Relaxed structures: IrCoNiAl

In IrCoNiAl, every Ni atom was replaced by Cu or Ag. Each began in the structure of IrCoNiAl, and the atoms and the lattice relaxed within its symmetry.

IrCoNiAl (F-43m), spin-polarized, relaxed in WC (Quantum ESPRESSO):
{"group": "F-43m", "cell": {"a": 5.789}, "sites": [["Al", "4d", 0.25, 0.25, 0.75], ["Co", "4a", 0, 0, 0], ["Ir", "4b", 0, 0, 0.5], ["Ni", "4c", 0.25, 0.25, 0.25]]}

IrCoNiAl (F-43m), spin-polarized, relaxed in RPBE (SIESTA):
{"group": "F-43m", "cell": {"a": 5.897}, "sites": [["Al", "4d", 0.25, 0.25, 0.75], ["Co", "4a", 0, 0, 0], ["Ir", "4b", 0, 0, 0.5], ["Ni", "4c", 0.25, 0.25, 0.25]]}

IrCoCuAl (F-43m), spin-polarized, relaxed in WC (Quantum ESPRESSO):
{"group": "F-43m", "cell": {"a": 5.814}, "sites": [["Al", "4d", 0.25, 0.25, 0.75], ["Co", "4a", 0, 0, 0], ["Cu", "4c", 0.25, 0.25, 0.25], ["Ir", "4b", 0, 0, 0.5]]}

IrCoAgAl (F-43m), spin-polarized, unstable to distortion according to a learned potential, relaxed in WC (Quantum ESPRESSO):
{"group": "F-43m", "cell": {"a": 6.04}, "sites": [["Ag", "4c", 0.25, 0.25, 0.25], ["Al", "4d", 0.25, 0.25, 0.75], ["Co", "4a", 0, 0, 0], ["Ir", "4b", 0, 0, 0.5]]}

IrCoAgAl (F-43m), spin-polarized, unstable to distortion according to a learned potential, relaxed in RPBE (SIESTA):
{"group": "F-43m", "cell": {"a": 6.17}, "sites": [["Ag", "4c", 0.25, 0.25, 0.25], ["Al", "4d", 0.25, 0.25, 0.75], ["Co", "4a", 0, 0, 0], ["Ir", "4b", 0, 0, 0.5]]}

IrCoAgAl (F-43m), held on the lattice of IrCoNiAl, spin-polarized, relaxed in PBE (VASP):
{"group": "F-43m", "cell": {"a": 5.852}, "sites": [["Ag", "4c", 0.25, 0.25, 0.25], ["Al", "4d", 0.25, 0.25, 0.75], ["Co", "4a", 0, 0, 0], ["Ir", "4b", 0, 0, 0.5]]}

IrCoAgAl (F-43m), held on the lattice of IrCoNiAl, spin-polarized, relaxed in WC (Quantum ESPRESSO):
{"group": "F-43m", "cell": {"a": 5.789}, "sites": [["Ag", "4c", 0.25, 0.25, 0.25], ["Al", "4d", 0.25, 0.25, 0.75], ["Co", "4a", 0, 0, 0], ["Ir", "4b", 0, 0, 0.5]]}
